Relaxed structures: Hg5STe4

In Hg5STe4, every Hg atom was replaced by Mg, Zn, Cd or Pb. Each began in the structure of Hg5STe4, and the atoms and the lattice relaxed within its symmetry.

Mg5STe4 (R3m), relaxed in PBE (VASP):
{"group": "R3m", "cell": {"a": 4.481, "c": 55.161}, "sites": [["Mg", "3a", 0, 0, 0.006], ["Mg", "3a", 0, 0, 0.2001], ["Mg", "3a", 0, 0, 0.3945], ["Mg", "3a", 0, 0, 0.6029], ["Mg", "3a", 0, 0, 0.7972], ["S", "3a", 0, 0, 0.0505], ["Te", "3a", 0, 0, 0.2511], ["Te", "3a", 0, 0, 0.4454], ["Te", "3a", 0, 0, 0.6539], ["Te", "3a", 0, 0, 0.8482]]}

Mg5STe4 (R3m), relaxed in PBEsol (SIESTA):
{"group": "R3m", "cell": {"a": 4.466, "c": 54.878}, "sites": [["Mg", "3a", 0, 0, 0.2029], ["Mg", "3a", 0, 0, 0.397], ["Mg", "3a", 0, 0, 0.6057], ["Mg", "3a", 0, 0, 0.8], ["Mg", "3a", 0, 0, 0.9939], ["S", "3a", 0, 0, 0.9492], ["Te", "3a", 0, 0, 0.1518], ["Te", "3a", 0, 0, 0.346], ["Te", "3a", 0, 0, 0.5547], ["Te", "3a", 0, 0, 0.7489]]}

Zn5STe4 (R3m), relaxed in PBE (VASP):
{"group": "R3m", "cell": {"a": 4.278, "c": 52.243}, "sites": [["S", "3a", 0, 0, 0.9498], ["Te", "3a", 0, 0, 0.1514], ["Te", "3a", 0, 0, 0.3466], ["Te", "3a", 0, 0, 0.5536], ["Te", "3a", 0, 0, 0.749], ["Zn", "3a", 0, 0, 0.2024], ["Zn", "3a", 0, 0, 0.3975], ["Zn", "3a", 0, 0, 0.6048], ["Zn", "3a", 0, 0, 0.8], ["Zn", "3a", 0, 0, 0.9949]]}

Zn5STe4 (R3m), relaxed in PBEsol (SIESTA):
{"group": "R3m", "cell": {"a": 4.239, "c": 51.835}, "sites": [["S", "3a", 0, 0, 0.9493], ["Te", "3a", 0, 0, 0.1516], ["Te", "3a", 0, 0, 0.3463], ["Te", "3a", 0, 0, 0.5541], ["Te", "3a", 0, 0, 0.7489], ["Zn", "3a", 0, 0, 0.2026], ["Zn", "3a", 0, 0, 0.3973], ["Zn", "3a", 0, 0, 0.6055], ["Zn", "3a", 0, 0, 0.7999], ["Zn", "3a", 0, 0, 0.9943]]}

Cd5STe4 (R3m), relaxed in PBE (VASP):
{"group": "R3m", "cell": {"a": 4.586, "c": 56.181}, "sites": [["Cd", "3a", 0, 0, 0.2023], ["Cd", "3a", 0, 0, 0.3975], ["Cd", "3a", 0, 0, 0.6047], ["Cd", "3a", 0, 0, 0.7999], ["Cd", "3a", 0, 0, 0.9951], ["S", "3a", 0, 0, 0.9494], ["Te", "3a", 0, 0, 0.1515], ["Te", "3a", 0, 0, 0.3467], ["Te", "3a", 0, 0, 0.5538], ["Te", "3a", 0, 0, 0.7491]]}

Pb5STe4 (R3m), unstable to distortion according to a learned potential, relaxed in PBEsol (SIESTA):
{"group": "R3m", "cell": {"a": 4.392, "c": 74.93}, "sites": [["Pb", "3a", 0, 0, 0.2], ["Pb", "3a", 0, 0, 0.3958], ["Pb", "3a", 0, 0, 0.6015], ["Pb", "3a", 0, 0, 0.798], ["Pb", "3a", 0, 0, 0.9936], ["S", "3a", 0, 0, 0.9507], ["Te", "3a", 0, 0, 0.1537], ["Te", "3a", 0, 0, 0.3494], ["Te", "3a", 0, 0, 0.5558], ["Te", "3a", 0, 0, 0.7515]]}

Cd5STe4 (R3m), held on the lattice of Hg5STe4, relaxed in PBE (VASP):
{"group": "R3m", "cell": {"a": 4.621, "c": 56.516}, "sites": [["Cd", "3a", 0, 0, 0.0048], ["Cd", "3a", 0, 0, 0.2001], ["Cd", "3a", 0, 0, 0.3954], ["Cd", "3a", 0, 0, 0.6024], ["Cd", "3a", 0, 0, 0.7977], ["S", "3a", 0, 0, 0.0505], ["Te", "3a", 0, 0, 0.2509], ["Te", "3a", 0, 0, 0.4463], ["Te", "3a", 0, 0, 0.6533], ["Te", "3a", 0, 0, 0.8486]]}
